Trigonal TlMgInCl6 from first principles

This crystal was modelled from TlHgInCl6 (P312) by replacing Hg by Mg.

Our DFT code relaxed the cell in HSE06, with our DFT code's soft PAW datasets, plane waves to 420 eV, Gaussian smearing of 0.02 eV. That geometry also served for TASK (VASP). A copy was also relaxed with r2SCAN (our DFT code) and the machine-learned potential PET-MAD-S 1.6.

Computing times, on virtual CPUs of a shared AMD EPYC server
Method | k-points | One run
HSE06 (our DFT code) | 4×4×4 | 1.7 min on 2 CPUs
r2SCAN (our DFT code) | 4×4×4 | 35 s on 1 CPU
LAK (VASP) | 4×4×4 | not given
TASK (VASP) | 4×4×4 | not given
DD-r2SCANH (VASP) | 2×2×2 | not given
PET-MAD-S 1.6 | n/a | under 1 s on 1 CPU
One run is the wall time to compute the 9-atom cell from scratch, at fixed geometry with those k-points, plus any analysis of its bands, orbitals and charges, which differs between methods. One run of DD-r2SCANH (VASP) leaves out the run for its permittivity.

Spin-orbit coupling is left out of the properties listed below, though the crystal holds Tl. TASK is a meta-GGA for band gaps, whose exchange depends strongly on the kinetic energy density, with LDA correlation.

data_TlMgInCl6
_symmetry_space_group_name_H-M 'P312'
_symmetry_Int_Tables_number 149
_cell_length_a 6.573
_cell_length_b 6.573
_cell_length_c 7.231
_cell_angle_alpha 90
_cell_angle_beta 90
_cell_angle_gamma 120
loop_
_atom_site_label
_atom_site_fract_x
_atom_site_fract_y
_atom_site_fract_z
Cl1 0.0017 0.6294 0.3017
In1 0.6667 0.3333 0.5
Mg1 0.3333 0.6667 0.5
Tl1 0 0 0

Mg has 6 Cl at 2.52 Å; Tl has 6 Cl at 3.27 Å; In has 6 Cl at 2.53 Å.

Property | Method and value
Band gap (eV) | HSE06 gives 4.61, r2SCAN gives 3.87, TASK gives 5.01
Formation energy (eV/atom) | HSE06 gives −1.491, r2SCAN gives −1.622, PET-MAD-S 1.6 gives −1.632
Volume per atom (Å³) | HSE06 gives 30.06, r2SCAN gives 29.31, PET-MAD-S 1.6 gives 29.58
Bulk modulus (GPa) | PET-MAD-S 1.6 gives 20
Harmonic-mean hole mass (m_e) | r2SCAN gives 0.82, TASK gives 0.94
Shear modulus (GPa) | PET-MAD-S 1.6 gives 8

In HSE06 the gap is indirect. The hybrid DD-r2SCANH in the program VASP disagrees on the band gap, giving 6.35 eV. TASK in the program GPAW has no result, as it didn't converge within the allowed steps.

At 0 K, HSE06 finds no imaginary vibration at the zone centre.